C3H9Br2ISe (C2/c)

C3H9Br2ISe was modelled from C3H9Br2IS (C2/c) by replacing S by Se.

Method
Structure relaxed by PBEsol in our DFT code. Relaxed separately: the hybrid HSE06 (VASP).

Computing times, on virtual CPUs of a shared AMD EPYC server
Method | k-points | One run
PBEsol (our DFT code) | 3×3×2 | 86 s on 2 CPUs
r2SCAN (VASP) | 3×3×2 | not given
PBEsol0 (VASP) | 2×2×1 | not given
HSE06 (VASP) | 2×2×1 | not given
One run is the wall time to compute the 64-atom cell from scratch, at fixed geometry with those k-points, plus any analysis of its bands, orbitals and charges, which differs between methods. Semilocal runs correct the energies, forces and stresses of HSE06 (VASP) for a coarse k-mesh, and a single run's time leaves them out.

Spin-orbit coupling is left out of the properties listed below, though the crystal holds I. The formation energy's elemental references include the Br2 molecule, diamond-cubic C and the I2 molecule. The HSE06 k-mesh is coarse, which can put its gap about 0.05 eV off.

Structure
The crystal is monoclinic, C2/c (No. 15), with a = 15.040 Å, b = 9.970 Å, c = 14.925 Å, β = 115.3°. Its sites are H 8f (0.1391, 0.108, 0.0490), 8f (0.0777, 0.053, 0.5167), 8f (0.1341, 0.000, 0.1456), 8f (0.3099, 0.199, 0.3988), 8f (0.1788, 0.207, 0.3225), 8f (0.2633, 0.289, 0.2811), 8f (0.3484, 0.124, 0.1744), 8f (0.3189, 0.015, 0.2564), 8f (0.0813, 0.471, 0.2755); C 8f (0.1377, 0.004, 0.0736), 8f (0.2495, 0.259, 0.3452), 8f (0.3468, 0.020, 0.1993); Se 8f (0.2580, 0.080, 0.5857); Br 8f (0.3028, 0.396, 0.1381), 8f (0.0243, 0.286, 0.3998); I 4e (0, 0.102, 3/4), 4b (0, 1/2, 0).

Stability
At 0 K, PBEsol finds a vibration that is very soft or unstable.

Properties
Property | Method and value
Band gap (eV) | PBEsol gives 2.30, HSE06 gives 3.53
Formation energy (eV/atom) | PBEsol gives −0.241, HSE06 gives −0.240
Volume per atom (Å³) | PBEsol gives 15.81, HSE06 gives 17.50
Mean electronic permittivity | PBEsol gives 3.29

In PBEsol the gap is nearly direct; the valence edge is mainly I p and Br p; the conduction edge is mainly I p and Br p. The machine-learned potential MACE-MPA-0 has no result, as it relaxes the crystal to another structure.